Relaxed structures from a DFT study of As on N's site in BN (P63/mmc)

They can include metastable forms and reference structures, such as a clean host or a free molecule. Learned potentials proposed many of the starting structures, and made any amorphous part.

A periodic cell (AsB48N47, charge -2), relaxed in HSE06:
96
Lattice="3.7508 -6.4965 6.5286 -7.5016 0 6.5286 -5.001 -8.662 0" pbc="T T T"
N -6.258 -7.94 1.546
B -3.751 -9.38 1.579
N -3.75 -7.94 1.552
B -5.003 -7.218 1.601
B -2.5 -7.223 1.609
N -4.998 -5.773 1.552
N -2.494 -5.778 1.573
B -3.747 -5.057 1.57
B -1.237 -5.063 1.625
N -3.747 -3.611 1.569
N -1.245 -3.614 1.582
B -2.496 -2.89 1.565
B 0.003 -2.885 1.606
N -2.502 -1.446 1.557
N -0.001 -1.442 1.555
B -1.252 -0.718 1.557
N -6.248 -9.404 4.641
B -7.488 -10.106 4.698
B -4.997 -10.115 4.703
N -3.742 -9.41 4.683
B -8.752 -7.928 4.749
N -7.528 -7.202 4.664
N -2.472 -7.206 4.699
B -7.514 -5.765 4.73
B -2.491 -5.769 4.726
N -6.277 -5.03 4.689
N -3.732 -5.04 4.666
B -3.742 -3.615 4.713
N -2.492 -2.888 4.721
N -4.993 -11.562 4.783
N -2.496 -11.556 4.846
B -2.505 -10.11 4.775
N -8.749 -9.381 4.77
N -1.249 -9.382 4.838
B -6.264 -7.942 4.847
B -1.248 -7.929 4.798
N -1.234 -5.049 4.804
B -6.26 -3.608 4.774
B -1.243 -3.612 4.77
N -4.999 -2.884 4.785
B -4.992 -1.444 4.831
B -3.747 -12.275 4.855
B -3.732 -7.951 4.877
N 0.007 -7.213 4.895
B -5.005 -5.755 4.871
B 0.006 -5.772 4.882
N 1.256 -5.054 4.93
As -5.011 -7.223 6.169
B -3.754 -13.712 8.103
N -3.753 -12.267 8.11
B -2.497 -11.549 8.136
N -10.004 -10.105 8.136
B -0.003 -7.22 8.131
N -0.006 -5.775 8.117
N -6.253 -12.271 8.171
B -7.504 -11.547 8.215
B -5.002 -11.538 8.175
N -7.507 -10.109 8.25
N -2.494 -10.11 8.205
B -8.754 -9.384 8.201
B -1.247 -9.386 8.172
N -8.756 -7.944 8.215
N -1.244 -7.944 8.212
B -5.002 -7.219 8.244
B -1.262 -5.057 8.178
N -6.253 -3.602 8.223
B -5.002 -2.884 8.205
N -5 -10.099 8.283
N -7.493 -5.78 8.272
N -2.507 -5.778 8.286
N -3.751 -3.602 8.252
B -6.262 -9.375 8.372
B -3.736 -9.374 8.353
B -7.498 -7.236 8.358
B -2.502 -7.234 8.357
B -6.236 -5.047 8.36
B -3.766 -5.047 8.372
N -6.284 -7.961 8.546
N -3.716 -7.959 8.535
N -5.001 -5.736 8.542
B -7.499 -14.436 11.441
N -6.258 -13.709 11.375
B -8.752 -12.272 11.434
B -6.256 -12.265 11.394
N -7.506 -11.545 11.432
N -5.017 -11.538 11.361
B -7.507 -10.098 11.426
B -5.007 -10.1 11.417
N -3.757 -9.377 11.41
B -6.249 -7.934 11.45
B -3.749 -7.937 11.44
N -2.494 -7.217 11.442
N -8.748 -13.714 11.475
N -6.255 -9.378 11.464
N -4.997 -7.216 11.496
B -4.997 -5.776 11.47

A periodic cell (AsB48N47, charge +1, net moment 1 μB), relaxed in HSE06:
96
Lattice="3.7508 -6.4965 6.5286 -7.5016 0 6.5286 -5.001 -8.662 0" pbc="T T T"
B -3.75 -9.383 1.593
N -6.252 -7.94 1.572
N -3.751 -7.941 1.59
B -5.001 -7.219 1.577
B -2.503 -7.219 1.616
N -5.001 -5.776 1.587
N -2.5 -5.776 1.605
B -3.752 -5.054 1.585
B -1.252 -5.052 1.628
N -3.752 -3.61 1.582
N -1.249 -3.611 1.59
B -2.501 -2.887 1.572
B 0 -2.886 1.607
N -2.501 -1.444 1.567
N 0.001 -1.444 1.584
B -1.25 -0.721 1.568
B -7.53 -10.125 4.692
N -8.768 -9.381 4.725
B -3.745 -3.568 4.722
N -2.496 -2.886 4.694
B -3.741 -12.275 4.846
N -4.995 -11.552 4.801
N -2.482 -11.573 4.827
B -4.994 -10.122 4.81
B -2.453 -10.15 4.786
N -6.279 -9.425 4.766
N -3.704 -9.439 4.811
N -1.223 -9.394 4.811
B -1.186 -7.951 4.809
B -8.808 -7.94 4.751
N -7.567 -7.216 4.806
N -2.427 -7.224 4.841
B -2.48 -5.766 4.85
N -6.282 -4.989 4.84
N -3.726 -5 4.82
N -1.242 -5.049 4.825
B -6.273 -3.552 4.787
B -1.246 -3.607 4.775
N -5.006 -2.866 4.753
B -5.013 -1.43 4.779
N 0.033 -7.215 4.858
B -7.522 -5.758 4.856
B 0.012 -5.773 4.866
N 1.251 -5.048 4.893
B -6.458 -8.054 5.034
B -3.536 -8.064 5.063
B -5.004 -5.53 5.078
As -5.001 -7.224 5.97
B -3.75 -13.715 8.109
N -3.752 -12.271 8.133
B -2.499 -11.552 8.138
N -10.001 -10.107 8.147
B 0.002 -7.218 8.12
N -0.002 -5.774 8.118
N -6.252 -12.271 8.151
B -7.501 -11.55 8.178
B -5 -11.552 8.164
N -7.5 -10.106 8.198
N -5.001 -10.104 8.236
N -2.501 -10.107 8.184
B -8.752 -9.385 8.18
B -1.249 -9.385 8.153
N -8.752 -7.94 8.196
N -1.251 -7.94 8.169
N -7.5 -5.776 8.241
N -2.502 -5.776 8.233
B -1.248 -5.052 8.158
N -6.252 -3.609 8.195
N -3.75 -3.61 8.204
B -5.001 -2.886 8.182
B -6.254 -9.393 8.282
B -3.746 -9.393 8.278
B -7.511 -7.217 8.284
B -2.489 -7.217 8.272
B -6.256 -5.045 8.291
B -3.745 -5.046 8.291
N -6.258 -7.945 8.385
N -3.742 -7.945 8.383
B -5 -7.216 8.427
N -5.001 -5.765 8.403
N -6.278 -13.709 11.343
B -7.517 -14.434 11.395
N -8.755 -13.717 11.435
B -8.738 -12.283 11.402
B -6.256 -12.27 11.38
N -7.495 -11.551 11.401
N -5.006 -11.541 11.38
B -7.482 -10.112 11.392
B -5 -10.095 11.4
N -6.242 -9.38 11.419
N -3.764 -9.355 11.373
B -6.23 -7.938 11.422
B -3.754 -7.92 11.409
N -4.996 -7.206 11.439
N -2.505 -7.209 11.384
B -5.003 -5.767 11.441

A periodic cell (AsB48N47, charge +2), relaxed in HSE06:
96
Lattice="3.7508 -6.4965 6.5286 -7.5016 0 6.5286 -5.001 -8.662 0" pbc="T T T"
B -5.007 -7.209 1.404
N -6.259 -7.943 1.5
N -3.75 -7.94 1.546
B -3.735 -5.037 1.523
B -3.745 -9.411 1.589
B -2.474 -7.209 1.572
N -2.5 -5.775 1.574
B -1.239 -5.052 1.625
N -3.749 -3.609 1.589
N -1.249 -3.612 1.639
B -2.496 -2.891 1.616
B 0.004 -2.9 1.64
N -2.5 -1.446 1.611
N 0 -1.445 1.598
B -1.255 -0.747 1.559
As -4.993 -7.237 3.709
B -5.002 -5.49 4.525
B -6.491 -8.081 4.562
B -3.506 -8.084 4.595
N -7.569 -7.223 4.817
B -7.526 -5.76 4.814
N -6.281 -4.992 4.797
N -3.729 -5.001 4.845
B -3.746 -12.28 4.949
B -4.998 -10.129 4.877
N -6.286 -9.431 4.873
N -3.706 -9.444 4.863
N -2.427 -7.228 4.858
B -2.48 -5.768 4.865
N 1.249 -5.053 4.946
N -4.999 -11.552 4.955
N -2.487 -11.576 4.97
B -2.453 -10.154 4.97
B -7.537 -10.131 5.038
N -8.77 -9.384 5.036
N -1.226 -9.398 4.978
B -1.184 -7.957 4.972
B -8.811 -7.946 4.976
N 0.03 -7.217 4.971
B 0.009 -5.777 4.951
N -1.248 -5.055 4.952
B -6.277 -3.554 4.964
B -3.749 -3.568 5.027
B -1.249 -3.612 4.993
N -5.01 -2.872 5.025
B -5.018 -1.435 5.022
N -2.499 -2.89 5.077
N -1.251 -12.259 7.973
B -2.518 -11.531 8.044
B -3.777 -13.706 8.076
N -3.751 -12.271 8.09
N -2.501 -10.103 8.108
B -1.249 -9.38 8.128
B -0.003 -7.221 8.149
N -0.002 -5.776 8.144
N -6.251 -12.272 8.196
B -7.503 -11.551 8.212
B -5.01 -11.544 8.156
N -10.003 -10.107 8.177
N -7.502 -10.106 8.202
N -5.001 -10.105 8.167
B -8.747 -9.388 8.181
B -6.251 -9.382 8.191
B -3.754 -9.378 8.154
N -8.751 -7.941 8.155
N -6.25 -7.94 8.186
N -3.75 -7.94 8.179
N -1.249 -7.941 8.164
B -7.493 -7.219 8.175
B -4.999 -7.219 8.196
B -2.502 -7.218 8.184
N -7.5 -5.776 8.177
N -5.001 -5.777 8.207
N -2.501 -5.776 8.199
B -6.246 -5.056 8.2
B -3.751 -5.055 8.213
B -1.257 -5.052 8.183
N -6.251 -3.611 8.199
N -3.75 -3.611 8.218
B -4.997 -2.895 8.202
N -5.005 -11.547 11.433
B -7.517 -14.441 11.505
N -8.758 -13.72 11.524
N -6.279 -13.712 11.511
B -8.741 -12.283 11.489
B -6.257 -12.272 11.464
N -7.497 -11.555 11.473
B -7.482 -10.115 11.477
B -5.004 -10.098 11.458
N -6.244 -9.384 11.465
N -3.767 -9.36 11.497
B -6.233 -7.943 11.476
B -3.759 -7.924 11.491
N -5 -7.21 11.473
N -2.509 -7.214 11.516
B -5.007 -5.775 11.478

A periodic cell (AsB48N47, charge +1, net moment 1 μB), relaxed in DD-RSH-CAM:
96
Lattice="3.7508 -6.4965 6.5286 -7.5016 0 6.5286 -5.001 -8.662 0" pbc="T T T"
N -3.743 -7.945 1.414
B -5.001 -7.218 1.373
B -3.746 -9.394 1.512
B -2.49 -7.217 1.507
N -2.502 -5.776 1.546
B -3.745 -5.046 1.494
B -1.253 -0.732 1.5
B -1.248 -5.053 1.61
N -3.75 -3.61 1.576
N -1.25 -3.61 1.62
B -2.499 -2.889 1.596
B 0.001 -2.89 1.615
N -2.5 -1.445 1.579
N 0 -1.443 1.553
As -4.992 -7.22 3.848
B -6.475 -8.065 4.723
B -3.519 -8.074 4.731
B -5.005 -5.517 4.728
B -3.744 -12.282 4.931
N -2.485 -11.578 4.937
N -7.577 -7.22 4.945
B -7.526 -5.76 4.922
B 0.011 -5.777 4.943
N 1.251 -5.054 4.905
N -4.997 -11.556 4.967
B -2.453 -10.157 4.984
B -4.997 -10.128 4.953
N -8.774 -9.387 5.023
N -6.286 -9.434 4.98
N -3.703 -9.449 4.959
N -1.222 -9.401 4.973
B -1.182 -7.958 4.997
B -8.815 -7.947 4.995
N -2.421 -7.229 4.971
N 0.033 -7.218 4.956
B -2.479 -5.769 4.967
N -1.243 -5.054 4.977
N -6.287 -4.986 4.954
N -3.725 -4.999 4.994
B -6.278 -3.552 5.009
B -1.248 -3.611 5.005
N -5.01 -2.867 5.033
B -5.02 -1.433 4.994
B -7.536 -10.131 5.057
B -3.747 -3.568 5.066
N -2.499 -2.889 5.07
N -2.509 -14.442 7.934
N -1.25 -12.263 7.929
B -3.761 -13.714 8.031
B -2.506 -11.542 8.026
N -3.749 -12.273 8.076
N -10.003 -10.106 8.137
N -2.5 -10.106 8.11
B -1.25 -9.383 8.122
N -8.752 -7.941 8.126
B -0.001 -7.22 8.127
N 0 -5.776 8.12
N -6.25 -12.272 8.184
B -7.501 -11.55 8.199
B -5.003 -11.549 8.15
N -7.502 -10.106 8.19
N -5 -10.107 8.171
B -8.75 -9.385 8.151
B -6.251 -9.384 8.188
B -3.751 -9.382 8.158
N -6.251 -7.941 8.189
N -3.751 -7.941 8.185
N -1.249 -7.941 8.156
B -7.499 -7.219 8.166
B -5.001 -7.218 8.201
B -2.501 -7.219 8.18
N -7.502 -5.776 8.17
N -5.002 -5.775 8.203
N -2.5 -5.776 8.193
B -6.25 -5.053 8.19
B -3.751 -5.054 8.205
B -1.252 -5.053 8.171
N -6.252 -3.609 8.181
N -3.751 -3.61 8.204
B -5 -2.889 8.179
B -7.521 -14.44 11.44
N -8.758 -13.72 11.417
B -8.741 -12.287 11.432
B -6.259 -12.273 11.444
N -7.498 -11.556 11.429
N -6.244 -9.384 11.441
B -6.232 -7.943 11.444
B -3.76 -7.924 11.447
N -5 -7.211 11.417
B -5.005 -5.775 11.416
N -6.283 -13.713 11.469
N -5.009 -11.545 11.454
B -7.483 -10.117 11.453
B -5.004 -10.098 11.456
N -3.768 -9.357 11.487
N -2.511 -7.213 11.458

A periodic cell (AsB48N47), relaxed in DD-RSH-CAM:
96
Lattice="3.7508 -6.4965 6.5286 -7.5016 0 6.5286 -5.001 -8.662 0" pbc="T T T"
N -3.74 -7.947 1.299
B -5 -7.219 1.307
B -3.754 -5.052 1.442
B -1.253 -0.72 1.44
B -3.748 -9.382 1.455
B -2.502 -7.223 1.456
N -2.505 -5.777 1.508
N -2.499 -1.444 1.55
N 0 -1.44 1.508
B -1.254 -5.054 1.597
N -3.751 -3.611 1.552
N -1.251 -3.609 1.604
B -2.501 -2.887 1.576
B -0.001 -2.883 1.597
As -4.993 -7.211 3.882
B -3.747 -12.279 4.914
N -2.488 -11.574 4.908
B -6.416 -8.03 4.859
B -3.579 -8.039 4.863
N 0.028 -7.218 4.944
B 0.008 -5.776 4.934
B -5.006 -5.587 4.874
N 1.25 -5.054 4.868
N -4.997 -11.557 4.982
B -4.997 -10.121 5.035
B -2.466 -10.148 5.003
N -8.769 -9.387 5.018
N -1.228 -9.397 4.971
B -1.198 -7.951 5.023
B -8.801 -7.944 5.013
B -7.52 -5.765 5.011
N -1.243 -5.054 4.999
B -6.274 -3.565 5.038
B -1.248 -3.611 5.017
N -5.007 -2.871 5.034
B -5.013 -1.438 4.971
B -7.525 -10.125 5.083
N -6.279 -9.427 5.091
N -3.708 -9.442 5.067
N -7.57 -7.219 5.06
N -2.43 -7.227 5.085
B -2.486 -5.772 5.056
N -6.286 -4.994 5.076
N -3.728 -5.008 5.113
B -3.746 -3.581 5.096
N -2.499 -2.889 5.073
N -2.511 -14.444 7.819
N -1.25 -12.26 7.822
B -3.749 -13.72 7.978
N -3.745 -12.275 8.044
B -2.495 -11.549 7.98
B -4.995 -11.553 8.145
N -10.004 -10.104 8.116
N -2.498 -10.109 8.103
B -8.753 -9.384 8.143
B -1.249 -9.385 8.114
N -8.755 -7.941 8.114
B 0.001 -7.219 8.112
N 0.003 -5.776 8.1
N -6.248 -12.273 8.185
B -7.5 -11.55 8.203
N -7.502 -10.106 8.197
N -4.999 -10.109 8.182
B -6.25 -9.385 8.197
B -3.748 -9.386 8.164
N -6.253 -7.941 8.204
N -3.751 -7.942 8.201
N -1.249 -7.942 8.16
B -7.504 -7.22 8.168
B -5.002 -7.219 8.21
B -2.5 -7.22 8.188
N -7.505 -5.775 8.175
N -5.003 -5.775 8.213
N -2.499 -5.775 8.203
B -6.253 -5.052 8.193
B -3.751 -5.053 8.211
B -1.247 -5.055 8.169
N -6.253 -3.607 8.177
N -3.751 -3.608 8.21
B -5.002 -2.885 8.174
N -8.757 -13.72 11.347
B -7.516 -14.439 11.391
N -6.277 -13.713 11.436
B -8.744 -12.284 11.387
B -6.257 -12.273 11.423
N -7.498 -11.554 11.389
B -7.49 -10.114 11.428
B -5.004 -10.1 11.446
N -6.246 -9.384 11.415
B -6.236 -7.942 11.414
B -3.757 -7.928 11.409
N -5 -7.213 11.37
N -2.508 -7.216 11.411
B -5.004 -5.774 11.368
N -5.009 -11.544 11.467
N -3.766 -9.362 11.473

A periodic cell (AsB48N47, charge -1, net moment 1 μB), relaxed in DD-RSH-CAM:
96
Lattice="3.7508 -6.4965 6.5286 -7.5016 0 6.5286 -5.001 -8.662 0" pbc="T T T"
B -3.751 -9.382 1.597
N -6.255 -7.939 1.561
N -3.751 -7.941 1.575
B -5.002 -7.218 1.582
B -2.5 -7.222 1.621
N -5 -5.775 1.572
N -2.496 -5.777 1.596
B -3.748 -5.056 1.586
B -1.24 -5.06 1.632
N -3.748 -3.611 1.587
N -1.247 -3.613 1.597
B -2.497 -2.889 1.581
B 0.003 -2.886 1.617
N -2.5 -1.445 1.573
N -0.001 -1.443 1.577
B -1.25 -0.719 1.57
B -7.51 -10.119 4.704
B -4.995 -10.117 4.748
N -6.267 -9.42 4.692
N -3.72 -9.428 4.733
N -7.552 -7.21 4.715
N -2.447 -7.218 4.746
N -6.282 -5.007 4.734
N -3.726 -5.016 4.715
B -3.742 -3.59 4.717
N -2.494 -2.888 4.718
B -3.745 -12.277 4.847
N -4.993 -11.559 4.788
N -2.488 -11.567 4.84
B -2.481 -10.132 4.781
N -8.761 -9.382 4.757
N -1.235 -9.389 4.828
B -8.781 -7.934 4.753
B -1.216 -7.939 4.799
B -7.518 -5.763 4.773
B -2.486 -5.77 4.766
N -1.237 -5.05 4.804
B -6.27 -3.581 4.772
B -1.242 -3.611 4.773
N -5.004 -2.874 4.77
B -5.004 -1.438 4.812
B -6.372 -8.007 4.938
N 0.021 -7.215 4.874
B 0.01 -5.773 4.865
N 1.255 -5.053 4.904
B -3.628 -8.011 4.964
B -5.003 -5.631 4.957
As -5.018 -7.208 6.043
B -3.754 -13.713 8.114
N -3.753 -12.268 8.129
B -2.498 -11.549 8.144
B -0.001 -7.219 8.137
N -0.004 -5.774 8.129
N -6.252 -12.271 8.177
B -7.504 -11.548 8.213
B -5.002 -11.541 8.179
N -10.003 -10.105 8.16
N -7.505 -10.109 8.244
N -2.495 -10.109 8.206
B -8.753 -9.385 8.206
B -1.248 -9.385 8.172
N -8.756 -7.943 8.22
N -1.245 -7.942 8.202
B -5.001 -7.219 8.245
B -1.259 -5.055 8.177
N -6.253 -3.604 8.221
N -3.751 -3.605 8.244
B -5.001 -2.886 8.206
N -5.001 -10.1 8.264
B -6.259 -9.376 8.338
B -3.74 -9.377 8.322
B -7.499 -7.231 8.328
B -2.501 -7.23 8.32
N -7.495 -5.779 8.256
N -2.506 -5.778 8.261
B -6.24 -5.049 8.328
B -3.763 -5.05 8.336
N -6.275 -7.955 8.478
N -3.724 -7.955 8.468
N -5.001 -5.747 8.475
B -7.509 -14.436 11.417
N -6.27 -13.709 11.364
B -8.746 -12.28 11.418
B -6.257 -12.267 11.386
N -7.502 -11.549 11.419
N -5.014 -11.539 11.363
B -7.496 -10.105 11.41
B -5.006 -10.098 11.402
N -6.25 -9.379 11.44
N -3.762 -9.366 11.388
B -6.239 -7.935 11.432
B -3.754 -7.929 11.42
N -2.502 -7.213 11.414
B -5 -5.774 11.447
N -8.751 -13.717 11.453
N -4.996 -7.212 11.471

A periodic cell (AsB48N47, charge -2), relaxed in DD-RSH-CAM:
96
Lattice="3.7508 -6.4965 6.5286 -7.5016 0 6.5286 -5.001 -8.662 0" pbc="T T T"
B -3.752 -9.379 1.59
N -6.258 -7.941 1.554
N -3.751 -7.94 1.562
B -5.004 -7.217 1.613
B -2.501 -7.224 1.618
N -4.998 -5.772 1.561
N -2.494 -5.778 1.584
B -3.747 -5.057 1.581
B -1.238 -5.063 1.632
N -3.746 -3.611 1.579
N -1.245 -3.614 1.593
B -2.496 -2.891 1.576
B 0.003 -2.884 1.615
N -2.502 -1.446 1.567
N -0.001 -1.441 1.566
B -1.252 -0.718 1.567
B -7.49 -10.108 4.702
B -4.997 -10.117 4.71
N -6.251 -9.408 4.651
N -3.739 -9.415 4.691
B -8.757 -7.928 4.75
N -7.535 -7.203 4.673
N -2.466 -7.206 4.703
B -7.514 -5.764 4.735
B -2.489 -5.768 4.728
N -6.279 -5.024 4.694
N -3.73 -5.035 4.671
B -3.74 -3.611 4.714
N -2.492 -2.888 4.724
B -3.746 -12.277 4.848
N -4.992 -11.564 4.782
N -2.495 -11.557 4.841
B -2.503 -10.113 4.774
N -8.751 -9.382 4.768
N -1.246 -9.384 4.832
B -1.244 -7.93 4.792
N -1.232 -5.049 4.798
B -6.263 -3.603 4.77
B -1.242 -3.612 4.769
N -5 -2.882 4.78
B -4.994 -1.443 4.823
B -6.28 -7.951 4.854
B -3.714 -7.96 4.881
N 0.009 -7.214 4.881
B 0.008 -5.773 4.869
B -5.005 -5.737 4.874
N 1.258 -5.054 4.914
As -5.008 -7.224 6.158
B -3.754 -13.712 8.115
N -3.754 -12.267 8.123
B -2.496 -11.55 8.146
N -10.005 -10.104 8.148
B -0.003 -7.219 8.14
N -0.006 -5.774 8.128
N -6.252 -12.271 8.182
B -7.504 -11.547 8.223
B -5.002 -11.538 8.185
N -2.493 -10.111 8.21
B -8.755 -9.384 8.209
B -1.247 -9.387 8.179
N -8.756 -7.943 8.22
N -1.243 -7.944 8.215
B -5.002 -7.219 8.23
B -1.262 -5.058 8.187
N -6.254 -3.601 8.227
B -5.002 -2.884 8.212
N -7.508 -10.109 8.255
N -4.999 -10.099 8.283
B -3.735 -9.374 8.349
N -7.493 -5.78 8.27
N -2.508 -5.778 8.284
N -3.751 -3.601 8.256
B -6.262 -9.375 8.367
B -7.497 -7.236 8.352
B -2.502 -7.235 8.352
B -6.235 -5.047 8.354
B -3.767 -5.046 8.367
N -6.284 -7.962 8.529
N -3.716 -7.959 8.52
N -5.001 -5.735 8.527
B -7.501 -14.436 11.429
N -6.261 -13.708 11.37
B -8.752 -12.273 11.424
B -6.257 -12.264 11.389
N -7.506 -11.546 11.424
N -5.017 -11.537 11.358
B -7.505 -10.099 11.416
B -5.008 -10.099 11.406
N -6.254 -9.378 11.45
N -3.759 -9.374 11.398
B -6.248 -7.934 11.434
B -3.75 -7.935 11.424
N -2.496 -7.216 11.428
N -8.748 -13.714 11.461
N -4.997 -7.216 11.479
B -4.997 -5.776 11.453

A periodic cell (AsB48N47, charge +1, net moment 1 μB), relaxed in DD-RSH-CAM:
96
Lattice="3.7508 -6.4965 6.5286 -7.5016 0 6.5286 -5.001 -8.662 0" pbc="T T T"
B -3.751 -9.383 1.604
N -6.252 -7.94 1.581
N -3.751 -7.94 1.598
B -5.001 -7.219 1.582
B -2.503 -7.218 1.623
N -5.001 -5.775 1.594
N -2.499 -5.775 1.611
B -3.751 -5.054 1.595
B -1.252 -5.052 1.633
N -3.751 -3.61 1.593
N -1.249 -3.611 1.601
B -2.5 -2.888 1.585
B 0 -2.886 1.616
N -2.501 -1.444 1.579
N 0 -1.444 1.593
B -1.25 -0.721 1.58
B -7.534 -10.127 4.705
N -8.772 -9.383 4.737
B -3.744 -3.564 4.727
N -2.497 -2.885 4.71
B -3.74 -12.277 4.842
N -4.994 -11.553 4.805
N -2.482 -11.574 4.828
B -2.45 -10.152 4.788
B -4.994 -10.125 4.81
N -6.283 -9.43 4.773
N -3.7 -9.445 4.813
N -1.219 -9.397 4.812
B -1.181 -7.954 4.805
B -8.813 -7.943 4.758
N -7.575 -7.216 4.809
N -2.418 -7.224 4.834
B -7.524 -5.757 4.849
B -2.477 -5.764 4.839
N -6.285 -4.982 4.834
N -3.723 -4.995 4.813
N -1.24 -5.05 4.823
B -1.246 -3.607 4.778
B -6.275 -3.547 4.784
N -5.007 -2.863 4.757
B -5.018 -1.429 4.781
N 0.035 -7.214 4.851
B 0.014 -5.772 4.858
N 1.254 -5.049 4.882
B -6.474 -8.062 5.032
B -3.518 -8.072 5.056
B -5.004 -5.513 5.067
As -5.005 -7.224 5.926
B -3.75 -13.715 8.121
N -3.752 -12.271 8.141
B -2.499 -11.552 8.145
B 0.002 -7.219 8.132
N -0.001 -5.775 8.129
N -6.251 -12.272 8.162
B -7.5 -11.55 8.187
B -5 -11.552 8.171
N -10.002 -10.106 8.157
N -7.501 -10.106 8.203
N -5.001 -10.104 8.233
N -2.501 -10.106 8.185
B -8.753 -9.385 8.188
B -1.248 -9.385 8.161
N -8.752 -7.941 8.198
N -1.251 -7.941 8.173
N -7.499 -5.776 8.235
N -2.503 -5.776 8.229
B -1.248 -5.053 8.167
N -6.251 -3.609 8.196
N -3.75 -3.609 8.207
B -5 -2.885 8.189
B -6.254 -9.393 8.282
B -3.746 -9.393 8.274
B -7.511 -7.217 8.281
B -2.489 -7.217 8.27
B -6.256 -5.044 8.285
B -3.744 -5.045 8.287
N -6.258 -7.944 8.372
N -3.743 -7.944 8.367
B -5 -7.216 8.414
N -5.001 -5.765 8.385
N -6.28 -13.709 11.344
B -7.518 -14.434 11.388
N -8.755 -13.716 11.422
B -8.738 -12.283 11.395
B -6.257 -12.269 11.377
N -7.495 -11.552 11.396
N -5.006 -11.541 11.378
B -7.48 -10.114 11.387
B -5.001 -10.095 11.392
N -6.241 -9.38 11.409
N -3.765 -9.354 11.366
B -6.23 -7.939 11.411
B -3.756 -7.919 11.397
N -4.997 -7.206 11.424
N -2.509 -7.208 11.377
B -5 -5.768 11.426

A periodic cell (AsB48N47, charge +2), relaxed in DD-RSH-CAM:
96
Lattice="3.7508 -6.4965 6.5286 -7.5016 0 6.5286 -5.001 -8.662 0" pbc="T T T"
B -5.007 -7.207 1.423
N -6.257 -7.942 1.525
N -5.002 -5.763 1.464
B -3.734 -5.036 1.53
B -3.746 -9.413 1.603
N -3.754 -7.938 1.583
B -2.473 -7.207 1.589
N -2.5 -5.774 1.586
B -1.239 -5.051 1.624
N -3.749 -3.609 1.59
N -1.248 -3.611 1.633
B -2.496 -2.891 1.613
B 0.004 -2.9 1.637
N -2.499 -1.446 1.612
N 0 -1.445 1.609
B -1.254 -0.747 1.569
As -4.977 -7.246 3.728
B -5.004 -5.475 4.528
B -6.506 -8.088 4.572
B -3.493 -8.092 4.615
N -7.578 -7.222 4.818
B -7.53 -5.758 4.813
N -6.287 -4.985 4.793
N -3.726 -4.998 4.837
B -4.997 -10.135 4.88
N -3.703 -9.451 4.87
N -6.288 -9.436 4.871
N -2.42 -7.228 4.861
B -2.475 -5.766 4.862
N -1.244 -5.053 4.945
B -3.743 -12.281 4.953
N -4.998 -11.557 4.952
N -2.484 -11.578 4.974
B -2.448 -10.158 4.971
B -7.54 -10.133 5.024
N -8.773 -9.386 5.022
N -1.223 -9.399 4.976
B -1.179 -7.958 4.97
B -8.817 -7.948 4.972
N 0.033 -7.218 4.97
B 0.011 -5.778 4.952
N 1.249 -5.052 4.952
B -3.75 -3.566 5.008
B -1.251 -3.611 4.984
B -6.278 -3.548 4.956
N -5.01 -2.869 5.008
B -5.021 -1.433 5.012
N -2.502 -2.89 5.053
B -3.778 -13.706 8.085
N -3.752 -12.271 8.1
B -2.518 -11.531 8.051
N -2.501 -10.103 8.111
B -1.25 -9.38 8.124
B -0.003 -7.221 8.144
N -0.002 -5.775 8.144
N -6.252 -12.272 8.183
B -7.503 -11.551 8.197
B -5.011 -11.544 8.152
N -10.003 -10.107 8.179
N -7.503 -10.106 8.191
N -5.002 -10.105 8.161
B -8.747 -9.387 8.178
B -6.252 -9.383 8.183
B -3.755 -9.379 8.152
N -8.752 -7.94 8.162
N -6.25 -7.941 8.18
N -3.751 -7.94 8.172
N -1.248 -7.941 8.155
B -7.493 -7.219 8.174
B -5 -7.219 8.191
B -2.502 -7.219 8.174
N -7.5 -5.777 8.172
N -5 -5.777 8.196
N -2.501 -5.777 8.186
B -6.246 -5.057 8.192
B -3.751 -5.056 8.2
B -1.257 -5.052 8.174
N -6.25 -3.612 8.189
N -3.751 -3.612 8.203
B -4.998 -2.896 8.193
N -5.007 -11.545 11.435
B -7.519 -14.44 11.51
N -8.759 -13.72 11.531
N -6.281 -13.712 11.511
B -8.738 -12.284 11.498
B -6.259 -12.272 11.468
N -7.496 -11.555 11.479
B -7.481 -10.115 11.481
B -5.004 -10.096 11.461
N -6.243 -9.384 11.47
N -3.768 -9.357 11.495
B -6.231 -7.943 11.481
B -3.76 -7.922 11.495
N -5 -7.209 11.482
N -2.511 -7.212 11.517
B -5.008 -5.774 11.488
